Ag6CS (P-6m2)

Ag6CS was derived from Na6CSe (P-6m2; itself made from Na3Sb by substitution) by replacing Se by S, then replacing Na by Ag.

Method
Structure relaxed by PBEsol in the program VASP. Relaxed separately: the machine-learned potential SevenNet-l3i5.

Computing times, on virtual CPUs of a shared server
Method | k-points | One run
PBEsol (VASP) | 10×10×5 | 2.2 min on 1 CPU
r2SCAN (VASP) | 10×10×5 | 3.9 min on 2 CPUs
SevenNet-l3i5 | n/a | under 1 s on 1 CPU
One run is the wall time to compute the 8-atom cell from scratch, at fixed geometry with those k-points, plus any analysis of its bands, orbitals and charges, which differs between methods.

A machine-learned potential finds that this structure, once disturbed, distorts and gains at least 206 meV per atom. The formation energy's elemental references include diamond-cubic C and the S8 molecule.

Properties
Property | Method and value
Formation energy (eV/atom) | PBEsol gives 0.664, SevenNet-l3i5 gives 0.600
Volume per atom (Å³) | PBEsol gives 16.26, SevenNet-l3i5 gives 17.56

It has no band gap in PBEsol.

Stability
At 0 K, SevenNet-l3i5 finds it unstable, with imaginary vibration at the zone centre (down to 136i cm⁻¹). In PBEsol it is unstable against its elements.

Structure
The crystal is hexagonal (P-6m2). Its primitive cell in POSCAR format:
Ag6CS
1.0
4.4145 0 0
-2.2073 3.8231 0
0 0 7.7062
C Ag S
1 6 1
Direct
0.6667 0.3333 0.5
0.3333 0.6667 0.6704
0.6667 0.3333 0.2124
0 0 0
0 0 0.5
0.3333 0.6667 0.3296
0.6667 0.3333 0.7876
0.3333 0.6667 0